Monoclinic NiAgRu6 from first principles

NiAgRu6 was modelled from CoAgCu6 (P2/m; itself made from Cu by substitution) by replacing Cu by Ru, then replacing Co by Ni.

PBEsol: plane-wave DFT, gave the structure
MACE-MPA-0: machine-learned potential, relaxed for itself

Computing times, on virtual CPUs of a shared AMD EPYC server
Method | k-points | One run
PBEsol | 8×14×4 | 83 s on 1 CPU
r2SCAN | 8×14×4 | 88 s on 1 CPU
MACE-MPA-0 | n/a | under 1 s on 1 CPU
One run is the wall time to compute the 8-atom cell from scratch, at fixed geometry with those k-points, plus any analysis of its bands, orbitals and charges, which differs between methods.

The properties listed below are for a state with no moment on Ni. The density of states is a broadened average over interpolated bands, and can be 20% or more from the value at the Fermi level itself.

The crystal is monoclinic (P2/m). Its primitive cell in extended XYZ format, in Å:
8
Lattice="4.6145 0 -0.009 0 2.6669 0 -1.5547 0 8.7453" pbc="T T T"
Ni 2.307 1.333 -0.004
Ru 2.268 1.333 6.466
Ru 1.53 0 4.368
Ru 0.792 1.333 2.27
Ru 0.037 0 6.524
Ru -0.777 1.333 4.373
Ru 3.023 0 2.212
Ag 0 0 0

At 0 K, PBEsol finds no imaginary vibration at the zone centre. In PBEsol it is unstable against its elements.

Property | PBEsol | MACE-MPA-0
Formation energy (eV/atom) | 0.234 | 0.244
Volume per atom (Å³) | 13.45 | 14.04
Bulk modulus (GPa) | 278 | 240
Density of states at E_F (states/eV per atom) | 0.97 | n/a
Shear modulus (GPa) | 147 | 129
Debye temperature from elasticity (K) | 490 | 461
Highest phonon at Γ (cm⁻¹) | 249 | 202

It has no band gap in PBEsol, and the states at the Fermi level are mainly Ru d.